Hf3ZrN2 (Amm2)

The starting structure is that of Hf2N (P4_2/mnm), with 1/4 of the Hf replaced by Zr in one ordered arrangement.

How was it computed?
Structure relaxed by PBE in the program VASP. Relaxed separately: the machine-learned potential SevenNet-l3i5.

Computing times, on virtual CPUs of a shared server
Method | k-points | One run
PBE (VASP) | 11×7×7 | 3.5 min on 2 CPUs
SCAN (VASP) | 11×7×7 | 12 min on 2 CPUs
SevenNet-l3i5 | n/a | under 1 s on 1 CPU
One run is the wall time to compute the 6-atom cell from scratch, at fixed geometry with those k-points, plus any analysis of its bands, orbitals and charges, which differs between methods.

A machine-learned potential finds that this structure, once disturbed, distorts and gains at least 6 meV per atom. The density of states is a broadened average over interpolated bands, and can be 20% or more from the value at the Fermi level itself. The k-mesh alone can make changes of about 3% in the density of states, so its trend here is hardly resolved.

Where are the atoms?
The crystal is orthorhombic (Amm2). Its primitive cell in POSCAR format:
Hf3ZrN2
1.0
0 0 3.2664
0.0447 -5.3644 0
5.3646 -0.0044 0
N Zr Hf
2 1 3
Direct
0 0.0028 0.0028
0.5 0.4958 0.4958
0 0.7049 0.7049
0 0.2962 0.2962
0.5 0.7957 0.2046
0.5 0.2046 0.7957

What does the calculation predict?
Method | Formation energy (eV/atom) | Volume per atom (Å³) | Bulk modulus (GPa) | Density of states at E_F (states/eV per atom)
PBE | −1.255 | 15.67 | n/a | 0.44
SevenNet-l3i5 | −1.273 | 15.76 | 176 | n/a

It has no band gap in PBE, and the states at the Fermi level are mainly Hf d and Zr d.

What is known of its stability?
At 0 K, SevenNet-l3i5 finds no imaginary vibration in a supercell of 48 atoms.